Crystal record: Cs2PdO2 (Cmc21)

Cs2PdO2 was derived from K2PdS2 (Cmc21) by replacing S by O, then replacing K by Cs.

Method
Our DFT code relaxed the cell in r2SCAN, with our DFT code's soft PAW datasets, plane waves to 500 eV, Gaussian smearing of 0.02 eV. A copy was also relaxed with the hybrid HSE06 (our DFT code) and PBEsol (our DFT code).

Computing times, on virtual CPUs of a shared AMD EPYC server
Method | k-points | One run
r2SCAN (our DFT code) | 9×9×3 | 1.8 min on 1 CPU
PBEsol (our DFT code) | 9×9×3 | 68 s on 1 CPU
r2SCAN+D3(BJ)-ATM (our DFT code) | 9×9×3 | 72 s on 1 CPU
HLE17 (VASP) | 9×9×3 | not given
r2SCAN0 (our DFT code) | 5×5×2 | 1.8 min on 2 CPUs
HSE06 (our DFT code) | 5×5×2 | 50 s on 2 CPUs
One run is the wall time to compute the 10-atom cell from scratch, at fixed geometry with those k-points, plus any analysis of its bands, orbitals and charges, which differs between methods. Semilocal runs correct the energies, forces and stresses of r2SCAN0 (our DFT code) and HSE06 (our DFT code) for a coarse k-mesh, and a single run's time leaves them out.

The HSE06 k-mesh is coarse, which can put its gap about 0.05 eV off.

Structure
Orthorhombic, Cmc21 (No. 36), with a = 3.334 Å, b = 11.459 Å, c = 10.897 Å
O 4a (0, 0.0545, 0.7238), 4a (0, 0.1968, 0.5406)
Cs 4a (0, 0.0966, 0.9881), 4a (0, 0.6469, 0.2998)
Pd 4a (0, 0.3727, 0.1342)

Properties
Band gap (eV): r2SCAN gives 1.06, HSE06 gives 2.44, PBEsol gives 0.75
Formation energy (eV/atom): r2SCAN gives −1.035, HSE06 gives −0.883, PBEsol gives −0.969
Volume per atom (Å³): r2SCAN gives 20.82, HSE06 gives 20.82, PBEsol gives 20.02
Bulk modulus (GPa): PBEsol gives 55
Harmonic-mean electron mass (m_e): r2SCAN gives 1.257, HSE06 gives 0.846, PBEsol gives 1.084
Harmonic-mean hole mass (m_e): r2SCAN gives 2.10, HSE06 gives 2.03, PBEsol gives 1.89

In r2SCAN the gap is nearly direct; the valence edge is mainly O p and Pd d; the conduction edge is mainly Pd d and O p. HLE17 in the program VASP disagrees on the harmonic-mean electron mass, giving 2.072 m_e. r2SCAN0 typically makes a semiconductor's gap 0.7 eV too wide. The hybrid r2SCAN0 in our DFT code disagrees on the band gap, giving 3.53 eV.

Stability
At 0 K, r2SCAN finds no imaginary vibration at the zone centre.